Relaxed structures: CdHgTe2

In CdHgTe2, one Cd atom in 9 (site 3 of 3) was replaced by Zn, Ag or In. All runs used one cell of 36 atoms, in which the atoms and the lattice relaxed.

CdHgTe2 (Cm), relaxed in PBEsol:
{"group": "Cm", "cell": {"a": 15.246, "b": 4.6, "c": 12.999, "beta": 115.2}, "sites": [["Cd", "2a", 0.0003, 0, 0.4999], ["Cd", "2a", 0.1669, 0.5, 0.3338], ["Cd", "2a", 0.3338, 0, 0.6663], ["Hg", "2a", 0.1666, 0.5, 0.8329], ["Hg", "2a", 0.3329, 0, 0.1671], ["Hg", "2a", 0.4993, 0.5, 0.9999], ["Te", "2a", 0.0005, 0.5, 0.3756], ["Te", "2a", 0.166, 0, 0.2088], ["Te", "2a", 0.1672, 0, 0.7076], ["Te", "2a", 0.3328, 0.5, 0.0417], ["Te", "2a", 0.3338, 0.5, 0.5417], ["Te", "2a", 0.4999, 0, 0.8748]]}

CdHgTe2 (Cm), relaxed in r2SCAN:
{"group": "Cm", "cell": {"a": 15.394, "b": 4.647, "c": 13.115, "beta": 115.21}, "sites": [["Cd", "2a", 0, 0, 0.4998], ["Cd", "2a", 0.1668, 0.5, 0.3335], ["Cd", "2a", 0.3339, 0, 0.6664], ["Hg", "2a", 0.1666, 0.5, 0.8329], ["Hg", "2a", 0.3328, 0, 0.167], ["Hg", "2a", 0.4993, 0.5, 0.9998], ["Te", "2a", 0.0006, 0.5, 0.3757], ["Te", "2a", 0.1662, 0, 0.2089], ["Te", "2a", 0.1671, 0, 0.7076], ["Te", "2a", 0.3329, 0.5, 0.0418], ["Te", "2a", 0.3337, 0.5, 0.5417], ["Te", "2a", 0.5, 0, 0.8748]]}

Zn substituting for Cd (site 3 of 3) in CdHgTe2 (Cm), 1 in 9, relaxed in PBEsol:
36
Lattice="7.599 -6.8699 -0.0017 7.599 6.8699 -0.0017 -5.5292 0 11.7209" pbc="T T T"
Te 4.802 -2.29 0.471
Te 12.438 -0.001 0.487
Te 4.839 2.291 0.489
Hg 11.722 -2.29 1.959
Hg 4.126 0 1.959
Hg 11.725 2.29 1.957
Te 1.357 0.01 2.446
Te 8.956 2.28 2.444
Te 8.95 -2.29 2.45
Cd 0.706 -2.29 3.92
Cd 8.278 -0.006 3.946
Cd 0.679 2.296 3.948
Te 5.506 -4.599 4.416
Te 5.506 0.02 4.416
Te 5.535 4.58 4.402
Cd 4.876 -2.29 5.879
Cd 12.392 -0.023 5.876
Cd 4.793 2.313 5.878
Te 2.106 -2.29 6.361
Te 9.632 -0.115 6.422
Te 2.034 2.405 6.424
Cd 1.399 0.026 7.803
Cd 8.998 2.264 7.802
Zn 1.395 4.58 7.81
Te 6.382 -2.29 8.261
Te -1.365 -0.002 8.289
Te 6.233 2.292 8.287
Hg 5.57 -0.028 9.737
Hg -2.029 2.318 9.739
Hg 5.476 4.58 9.743
Te 2.689 4.58 10.131
Te 2.798 -4.568 10.238
Te 2.798 -0.011 10.238
Hg 2.041 -2.29 11.71
Hg 9.671 -0.008 11.68
Hg 2.072 2.297 11.682

Ag substituting for Cd (site 3 of 3) in CdHgTe2 (Cm), 1 in 9, relaxed in PBEsol:
36
Lattice="7.6052 -6.8852 0.0045 7.6052 6.8852 0.0045 -5.5242 0 11.6803" pbc="T T T"
Te 4.833 -2.295 0.499
Te 12.434 -0.002 0.474
Te 4.829 2.297 0.469
Hg 4.147 0.012 1.962
Hg 11.752 2.283 1.966
Hg 4.153 4.59 1.956
Te 1.378 0 2.44
Te 8.983 2.295 2.445
Te 8.986 -2.295 2.453
Cd 0.696 -2.295 3.905
Cd 8.33 0.002 3.939
Cd 0.724 2.293 3.934
Te 5.555 -4.585 4.398
Te 5.555 -0.005 4.398
Te 5.538 4.59 4.406
Cd 4.847 -2.295 5.876
Cd 12.421 0.011 5.861
Cd 4.816 2.284 5.856
Te 2.083 -2.295 6.341
Te 9.684 -0.045 6.374
Te 2.078 2.34 6.369
Cd 1.397 0.027 7.765
Cd 9.003 2.268 7.77
Ag 1.403 4.59 7.757
Te 6.324 -2.295 8.249
Te -1.368 -0.002 8.281
Te 6.237 2.297 8.286
Hg 5.514 -4.543 9.683
Hg 5.514 -0.047 9.683
Hg 5.484 4.59 9.756
Te 2.73 4.59 10.143
Te 2.759 -4.602 10.229
Te 2.759 0.012 10.229
Hg 2.074 -2.295 11.683
Hg 2.08 2.346 11.668
Hg 2.08 6.834 11.668

In substituting for Cd (site 3 of 3) in CdHgTe2 (Cm), 1 in 9, relaxed in PBEsol (doubtful):
36
Lattice="7.6488 -6.9281 -0.0067 7.6488 6.9281 -0.0067 -5.5731 0 11.7749" pbc="T T T"
Te 4.845 -2.309 0.49
Te 12.518 0.001 0.506
Te 4.87 2.309 0.513
Hg 11.783 -2.309 1.948
Hg 11.788 2.313 1.945
Hg 4.139 -0.004 1.952
Te 9.009 -2.309 2.45
Te 1.366 0.002 2.467
Te 9.015 2.308 2.46
Cd 8.298 -4.612 3.889
Cd 8.298 -0.007 3.889
Cd 8.335 4.619 3.918
Te 5.541 -4.624 4.42
Te 5.541 0.006 4.42
Te 5.562 4.619 4.407
Cd 4.875 -2.309 5.862
Cd -2.757 -0.016 5.877
Cd 4.892 2.325 5.87
Te 2.102 -2.309 6.368
Te 9.74 0.015 6.351
Te 2.091 2.294 6.357
Cd 1.398 -4.594 7.858
Cd 1.398 -0.025 7.858
In 1.4 4.619 7.856
Te 6.255 -2.309 8.343
Te -1.372 0.003 8.319
Te 6.276 2.306 8.312
Hg -2.051 -2.309 9.777
Hg 5.579 0.04 9.833
Hg -2.069 2.27 9.84
Te 2.797 -4.6 10.289
Te 2.797 -0.018 10.289
Te 2.799 4.619 10.323
Hg 2.057 -6.878 11.764
Hg 2.037 -2.309 11.761
Hg 2.057 2.26 11.764

In substituting for Cd (site 3 of 3) in CdHgTe2 (Cm), 1 in 9, relaxed in r2SCAN:
36
Lattice="7.7144 -7.0165 -0.0196 7.7144 7.0165 -0.0196 -5.6407 0 11.8986" pbc="T T T"
Te 4.875 -2.339 0.491
Te 12.628 0 0.495
Te 4.914 2.339 0.514
Hg 11.872 -2.339 1.93
Hg 4.161 0.001 1.948
Hg 11.876 2.337 1.928
Te 9.071 -2.339 2.467
Te 1.364 0 2.502
Te 9.079 2.339 2.482
Cd 8.36 -4.672 3.91
Cd 8.36 -0.005 3.91
Cd 8.392 4.678 3.945
Te 5.593 4.678 4.447
Te 5.578 -4.678 4.456
Te 5.578 0 4.456
Cd 4.918 -2.339 5.919
Cd -2.783 -0.01 5.932
Cd 4.931 2.349 5.912
Te 2.115 -2.339 6.431
Te 9.813 0.013 6.405
Te 2.099 2.326 6.425
Cd 1.4 -4.648 7.93
Cd 1.4 -0.029 7.93
In 1.419 4.678 7.915
Te 6.331 -2.339 8.42
Te -1.397 0.002 8.408
Te 6.317 2.337 8.388
Hg -2.091 -2.339 9.871
Hg 5.615 0.042 9.917
Hg -2.1 2.297 9.937
Te 2.803 -4.652 10.388
Te 2.803 -0.026 10.388
Te 2.791 4.678 10.41
Hg 2.064 -6.958 11.866
Hg 2.026 -2.339 11.868
Hg 2.064 2.281 11.866
